Relaxed structures: Pt3NiSi4

In Pt3NiSi4, every Ni atom was replaced by Co, Pd or Ir. Each began in the structure of Pt3NiSi4, and the atoms and the lattice relaxed within its symmetry.

Pt3PdSi4 (Pm), held on the lattice of Pt3NiSi4, relaxed in PBE (VASP):
{"group": "Pm", "cell": {"a": 5.5, "b": 3.569, "c": 5.948, "beta": 90.21}, "sites": [["Pd", "1a", 0.5028, 0, 0.309], ["Pt", "1a", 0.0021, 0, 0.1938], ["Pt", "1b", 0.498, 0.5, 0.6876], ["Pt", "1b", 0.9975, 0.5, 0.8092], ["Si", "1a", 0.1766, 0, 0.5823], ["Si", "1a", 0.6743, 0, 0.9186], ["Si", "1b", 0.3228, 0.5, 0.0817], ["Si", "1b", 0.8259, 0.5, 0.4176]]}
